Relaxed structures: GeSiC2

A uniaxial stress strained GeSiC2 along [1-100]. Positive strain is tensile. Indices refer to the conventional cell of the ordered crystal (P-6m2). The atoms and the rest of the lattice relaxed, so that the only stress is the imposed one.

GeSiC2 (P-6m2), +0.5% uniaxial strain along [1-100], relaxed in r2SCAN+D3(BJ) (VASP):
{"group": "Amm2", "cell": {"a": 6.99, "b": 3.142, "c": 5.477}, "sites": [["C", "2a", 0, 0, 0.6691], ["C", "2b", 0.5, 0, 0.9983], ["Ge", "2a", 0, 0, 0.0017], ["Si", "2b", 0.5, 0, 0.331]]}

GeSiC2 (P-6m2), +0.5% uniaxial strain along [1-100], relaxed in rev-vdW-DF2 (VASP):
{"group": "Amm2", "cell": {"a": 6.927, "b": 3.163, "c": 5.514}, "sites": [["C", "2a", 0, 0, 0.6687], ["C", "2b", 0.5, 0, 0.9986], ["Ge", "2a", 0, 0, 0.0013], ["Si", "2b", 0.5, 0, 0.3314]]}

GeSiC2 (P-6m2), +1% uniaxial strain along [1-100], relaxed in r2SCAN+D3(BJ) (VASP):
{"group": "Amm2", "cell": {"a": 6.989, "b": 3.137, "c": 5.505}, "sites": [["C", "2a", 0, 0, 0.6713], ["C", "2b", 0.5, 0, 0.9967], ["Ge", "2a", 0, 0, 0.0031], ["Si", "2b", 0.5, 0, 0.3289]]}

GeSiC2 (P-6m2), +1% uniaxial strain along [1-100], relaxed in rev-vdW-DF2 (VASP):
{"group": "Amm2", "cell": {"a": 6.922, "b": 3.158, "c": 5.542}, "sites": [["C", "2a", 0, 0, 0.6711], ["C", "2b", 0.5, 0, 0.9969], ["Ge", "2a", 0, 0, 0.003], ["Si", "2b", 0.5, 0, 0.329]]}

GeSiC2 (P-6m2), +1% uniaxial strain along [1-100], relaxed in r2SCAN+rVV10 (VASP):
{"group": "Amm2", "cell": {"a": 6.999, "b": 3.14, "c": 5.51}, "sites": [["C", "2a", 0, 0, 0.6722], ["C", "2b", 0.5, 0, 0.9958], ["Ge", "2a", 0, 0, 0.004], ["Si", "2b", 0.5, 0, 0.328]]}

GeSiC2 (P-6m2), +1.5% uniaxial strain along [1-100], relaxed in r2SCAN+D3(BJ) (VASP):
{"group": "Amm2", "cell": {"a": 6.987, "b": 3.132, "c": 5.532}, "sites": [["C", "2a", 0, 0, 0.6734], ["C", "2b", 0.5, 0, 0.9952], ["Ge", "2a", 0, 0, 0.0045], ["Si", "2b", 0.5, 0, 0.3268]]}

GeSiC2 (P-6m2), +1.5% uniaxial strain along [1-100], relaxed in rev-vdW-DF2 (VASP):
{"group": "Amm2", "cell": {"a": 6.917, "b": 3.153, "c": 5.569}, "sites": [["C", "2a", 0, 0, 0.6735], ["C", "2b", 0.5, 0, 0.9951], ["Ge", "2a", 0, 0, 0.0047], ["Si", "2b", 0.5, 0, 0.3267]]}

GeSiC2 (P-6m2), +1.5% uniaxial strain along [1-100], other dimensions held, relaxed in r2SCAN+D3(BJ) (VASP):
{"group": "Amm2", "cell": {"a": 6.991, "b": 3.147, "c": 5.532}, "sites": [["C", "2a", 0, 0, 0.6717], ["C", "2b", 0.5, 0, 0.9965], ["Ge", "2a", 0, 0, 0.0033], ["Si", "2b", 0.5, 0, 0.3286]]}

GeSiC2 (P-6m2), +1.5% uniaxial strain along [1-100], other dimensions held, relaxed in rev-vdW-DF2 (VASP):
{"group": "Amm2", "cell": {"a": 6.931, "b": 3.168, "c": 5.569}, "sites": [["C", "2a", 0, 0, 0.6724], ["C", "2b", 0.5, 0, 0.9957], ["Ge", "2a", 0, 0, 0.0041], ["Si", "2b", 0.5, 0, 0.3278]]}
